Relaxed structures: Bi3SbSe2Te4

In Bi3SbSe2Te4, a fraction x of the Bi atoms was replaced by As. Every composition used one cell of 20 atoms with 6 of these sites, and the atoms and the lattice relaxed.

Bi3SbSe2Te4 (Cm), relaxed in HSE06+D3 (VASP):
{"group": "Cm", "cell": {"a": 7.397, "b": 4.267, "c": 20.431, "beta": 96.92}, "sites": [["Bi", "2a", 0.1994, 0, 0.5994], ["Bi", "2a", 0.2977, 0.5, 0.3937], ["Bi", "2a", 0.3004, 0, 0.8991], ["Sb", "2a", 0.1998, 0.5, 0.099], ["Se", "2a", 0.1067, 0, 0.321], ["Se", "2a", 0.109, 0.5, 0.8262], ["Te", "2a", 0.0003, 0, 0.0006], ["Te", "2a", 0.3938, 0, 0.181], ["Te", "2a", 0.3948, 0.5, 0.6853], ["Te", "2a", 0.498, 0, 0.4948]]}

Bi3SbSe2Te4 (Cm), relaxed in rev-vdW-DF2 (VASP):
{"group": "Cm", "cell": {"a": 7.481, "b": 4.315, "c": 20.079, "beta": 97.18}, "sites": [["Bi", "2a", 0.2004, 0.5, 0.1034], ["Bi", "2a", 0.2025, 0, 0.6084], ["Bi", "2a", 0.2997, 0.5, 0.398], ["Sb", "2a", 0.2998, 0, 0.8984], ["Se", "2a", 0.3936, 0, 0.1798], ["Se", "2a", 0.3956, 0.5, 0.6848], ["Te", "2a", 0.0001, 0, 0.0001], ["Te", "2a", 0.002, 0.5, 0.5054], ["Te", "2a", 0.1025, 0, 0.3089], ["Te", "2a", 0.1038, 0.5, 0.8128]]}

Bi3SbSe2Te4 (Cm), relaxed in r2SCAN+D3(BJ) (VASP):
{"group": "Cm", "cell": {"a": 7.426, "b": 4.283, "c": 20.428, "beta": 96.96}, "sites": [["Bi", "2a", 0.1996, 0.5, 0.1014], ["Bi", "2a", 0.2017, 0, 0.6066], ["Bi", "2a", 0.3008, 0.5, 0.4003], ["Sb", "2a", 0.3007, 0, 0.9007], ["Se", "2a", 0.3915, 0, 0.1748], ["Se", "2a", 0.3935, 0.5, 0.6799], ["Te", "2a", 0.0019, 0.5, 0.5052], ["Te", "2a", 0.1046, 0, 0.3137], ["Te", "2a", 0.1057, 0.5, 0.8177], ["Te", "2a", 0.5, 0.5, 0.9996]]}

Bi5AsSb2Se4Te8 (Pm), relaxed in rev-vdW-DF2 (VASP):
{"group": "Pm", "cell": {"a": 7.416, "b": 4.273, "c": 19.965, "beta": 97.21}, "sites": [["As", "1a", 0.3126, 0, 0.8932], ["Bi", "1a", 0.1996, 0, 0.6046], ["Bi", "1a", 0.7958, 0, 0.3918], ["Bi", "1b", 0.2939, 0.5, 0.3921], ["Bi", "1b", 0.7001, 0.5, 0.6062], ["Bi", "1b", 0.8034, 0.5, 0.8982], ["Sb", "1a", 0.7006, 0, 0.0908], ["Sb", "1b", 0.2024, 0.5, 0.1021], ["Se", "1a", 0.1001, 0, 0.3138], ["Se", "1a", 0.5786, 0, 0.8239], ["Se", "1b", 0.1395, 0.5, 0.8285], ["Se", "1b", 0.6003, 0.5, 0.3144], ["Te", "1a", 0.0076, 0, 0.9958], ["Te", "1a", 0.4012, 0, 0.1856], ["Te", "1a", 0.496, 0, 0.497], ["Te", "1a", 0.8984, 0, 0.6977], ["Te", "1b", 0.3962, 0.5, 0.6947], ["Te", "1b", 0.4882, 0.5, 0.9911], ["Te", "1b", 0.8904, 0.5, 0.1823], ["Te", "1b", 0.995, 0.5, 0.4961]]}

Bi5AsSb2Se4Te8 (Pm), relaxed in r2SCAN+D3(BJ) (VASP):
{"group": "Pm", "cell": {"a": 7.376, "b": 4.237, "c": 20.338, "beta": 97.0}, "sites": [["As", "1a", 0.318, 0, 0.8926], ["Bi", "1a", 0.1979, 0, 0.6019], ["Bi", "1a", 0.795, 0, 0.3936], ["Bi", "1b", 0.2934, 0.5, 0.3942], ["Bi", "1b", 0.6981, 0.5, 0.6034], ["Bi", "1b", 0.804, 0.5, 0.902], ["Sb", "1a", 0.7012, 0, 0.0871], ["Sb", "1b", 0.201, 0.5, 0.1026], ["Se", "1a", 0.1011, 0, 0.3192], ["Se", "1a", 0.5782, 0, 0.8278], ["Se", "1b", 0.1466, 0.5, 0.8334], ["Se", "1b", 0.6011, 0.5, 0.3193], ["Te", "1a", 0.005, 0, 0.9966], ["Te", "1a", 0.3991, 0, 0.1816], ["Te", "1a", 0.4954, 0, 0.4971], ["Te", "1a", 0.8955, 0, 0.6919], ["Te", "1b", 0.3939, 0.5, 0.6893], ["Te", "1b", 0.4923, 0.5, 0.9924], ["Te", "1b", 0.8892, 0.5, 0.1779], ["Te", "1b", 0.9944, 0.5, 0.4961]]}

BiAs2SbSe2Te4 (Pm), relaxed in rev-vdW-DF2 (VASP):
{"group": "Pm", "cell": {"a": 7.225, "b": 4.143, "c": 19.546, "beta": 97.1}, "sites": [["As", "1a", 0.1972, 0, 0.609], ["As", "1a", 0.2789, 0, 0.9018], ["As", "1a", 0.8048, 0, 0.4037], ["As", "1b", 0.7933, 0.5, 0.8845], ["Bi", "1b", 0.2981, 0.5, 0.39], ["Bi", "1b", 0.7069, 0.5, 0.6024], ["Sb", "1a", 0.689, 0, 0.0985], ["Sb", "1b", 0.1946, 0.5, 0.0911], ["Se", "1a", 0.0775, 0, 0.3172], ["Se", "1a", 0.6185, 0, 0.8188], ["Se", "1b", 0.1011, 0.5, 0.8282], ["Se", "1b", 0.6451, 0.5, 0.328], ["Te", "1a", 0.3933, 0, 0.1883], ["Te", "1a", 0.5058, 0, 0.4955], ["Te", "1a", 0.9248, 0, 0.6957], ["Te", "1a", 0.9907, 0, 0.9854], ["Te", "1b", 0.0095, 0.5, 0.4988], ["Te", "1b", 0.3827, 0.5, 0.691], ["Te", "1b", 0.4922, 0.5, 0.9859], ["Te", "1b", 0.8961, 0.5, 0.1861]]}

BiAs2SbSe2Te4 (Pm), relaxed in r2SCAN+D3(BJ) (VASP):
{"group": "Pm", "cell": {"a": 7.236, "b": 4.095, "c": 19.891, "beta": 97.17}, "sites": [["As", "1a", 0.2003, 0, 0.605], ["As", "1a", 0.2625, 0, 0.9113], ["As", "1a", 0.8037, 0, 0.4055], ["As", "1b", 0.7947, 0.5, 0.8798], ["Bi", "1b", 0.2959, 0.5, 0.3913], ["Bi", "1b", 0.7114, 0.5, 0.5988], ["Sb", "1a", 0.6818, 0, 0.1009], ["Sb", "1b", 0.1914, 0.5, 0.0888], ["Se", "1a", 0.0789, 0, 0.3215], ["Se", "1a", 0.6369, 0, 0.8179], ["Se", "1b", 0.0963, 0.5, 0.8342], ["Se", "1b", 0.648, 0.5, 0.3329], ["Te", "1a", 0.3887, 0, 0.1851], ["Te", "1a", 0.5125, 0, 0.4944], ["Te", "1a", 0.9355, 0, 0.6892], ["Te", "1a", 0.9846, 0, 0.989], ["Te", "1b", 0.0131, 0.5, 0.4985], ["Te", "1b", 0.3856, 0.5, 0.6842], ["Te", "1b", 0.4843, 0.5, 0.9889], ["Te", "1b", 0.894, 0.5, 0.1828]]}

BiAs5Sb2Se4Te8 (Pm), relaxed in rev-vdW-DF2 (VASP):
{"group": "Pm", "cell": {"a": 7.117, "b": 4.099, "c": 19.466, "beta": 97.44}, "sites": [["As", "1a", 0.2976, 0, 0.887], ["As", "1a", 0.8038, 0, 0.3846], ["As", "1b", 0.2929, 0.5, 0.4073], ["As", "1b", 0.6941, 0.5, 0.6132], ["As", "1b", 0.7865, 0.5, 0.9005], ["Bi", "1a", 0.2016, 0, 0.5926], ["Sb", "1a", 0.7023, 0, 0.0951], ["Sb", "1b", 0.1986, 0.5, 0.1023], ["Se", "1a", 0.1083, 0, 0.3275], ["Se", "1a", 0.6027, 0, 0.8264], ["Se", "1b", 0.111, 0.5, 0.8196], ["Se", "1b", 0.6138, 0.5, 0.3211], ["Te", "1a", 0.4048, 0, 0.193], ["Te", "1a", 0.5099, 0, 0.4927], ["Te", "1a", 0.887, 0, 0.6918], ["Te", "1a", 0.9966, 0, 0.9878], ["Te", "1b", 0.4104, 0.5, 0.6936], ["Te", "1b", 0.4929, 0.5, 0.986], ["Te", "1b", 0.9001, 0.5, 0.1921], ["Te", "1b", 0.9852, 0.5, 0.486]]}

BiAs5Sb2Se4Te8 (Pm), relaxed in r2SCAN+D3(BJ) (VASP):
{"group": "Pm", "cell": {"a": 7.15, "b": 4.047, "c": 19.941, "beta": 97.86}, "sites": [["As", "1a", 0.2958, 0, 0.8818], ["As", "1a", 0.805, 0, 0.3808], ["As", "1b", 0.2793, 0.5, 0.4139], ["As", "1b", 0.6947, 0.5, 0.6142], ["As", "1b", 0.7687, 0.5, 0.9104], ["Bi", "1a", 0.2067, 0, 0.5894], ["Sb", "1a", 0.7053, 0, 0.0902], ["Sb", "1b", 0.1986, 0.5, 0.1034], ["Se", "1a", 0.1027, 0, 0.3326], ["Se", "1a", 0.5959, 0, 0.8331], ["Se", "1b", 0.1253, 0.5, 0.8202], ["Se", "1b", 0.6282, 0.5, 0.3214], ["Te", "1a", 0.4105, 0, 0.1879], ["Te", "1a", 0.5038, 0, 0.493], ["Te", "1a", 0.8903, 0, 0.6868], ["Te", "1a", 0.9923, 0, 0.9901], ["Te", "1b", 0.4173, 0.5, 0.6891], ["Te", "1b", 0.4891, 0.5, 0.9885], ["Te", "1b", 0.9035, 0.5, 0.186], ["Te", "1b", 0.9871, 0.5, 0.4873]]}

As3SbSe2Te4 (Cm), relaxed in HSE06+D3 (VASP) (doubtful: the cell's symmetry or starting geometry may have kept it from a lower structure):
{"group": "Cm", "cell": {"a": 6.999, "b": 4.029, "c": 19.273, "beta": 97.37}, "sites": [["As", "2a", 0.1644, 0, 0.5949], ["As", "2a", 0.1805, 0.5, 0.1089], ["As", "2a", 0.2689, 0.5, 0.4019], ["Sb", "2a", 0.3048, 0, 0.9037], ["Se", "2a", 0.4072, 0.5, 0.6665], ["Se", "2a", 0.4168, 0, 0.1791], ["Te", "2a", 0.0074, 0.5, 0.501], ["Te", "2a", 0.0235, 0, 0.0144], ["Te", "2a", 0.1065, 0, 0.3191], ["Te", "2a", 0.1199, 0.5, 0.8104]]}

As3SbSe2Te4 (Cm), relaxed in rev-vdW-DF2 (VASP) (doubtful: the cell's symmetry or starting geometry may have kept it from a lower structure):
{"group": "Cm", "cell": {"a": 7.041, "b": 4.078, "c": 19.153, "beta": 97.31}, "sites": [["As", "2a", 0.2151, 0, 0.5995], ["As", "2a", 0.3053, 0, 0.8896], ["As", "2a", 0.3219, 0.5, 0.4027], ["Sb", "2a", 0.1967, 0.5, 0.0988], ["Se", "2a", 0.0925, 0.5, 0.8173], ["Se", "2a", 0.1011, 0, 0.3292], ["Te", "2a", 0.3906, 0, 0.195], ["Te", "2a", 0.3957, 0.5, 0.6845], ["Te", "2a", 0.4853, 0.5, 0.9851], ["Te", "2a", 0.4958, 0, 0.4983]]}

As3SbSe2Te4 (Cm), relaxed in r2SCAN+D3(BJ) (VASP) (doubtful: the cell's symmetry or starting geometry may have kept it from a lower structure):
{"group": "Cm", "cell": {"a": 7.009, "b": 4.055, "c": 19.409, "beta": 97.3}, "sites": [["As", "2a", 0.1649, 0, 0.5954], ["As", "2a", 0.1799, 0.5, 0.1086], ["As", "2a", 0.277, 0.5, 0.4025], ["Sb", "2a", 0.3057, 0, 0.904], ["Se", "2a", 0.4051, 0.5, 0.6668], ["Se", "2a", 0.4139, 0, 0.1785], ["Te", "2a", 0.0061, 0.5, 0.5009], ["Te", "2a", 0.0197, 0, 0.0135], ["Te", "2a", 0.1089, 0, 0.3195], ["Te", "2a", 0.1187, 0.5, 0.8104]]}
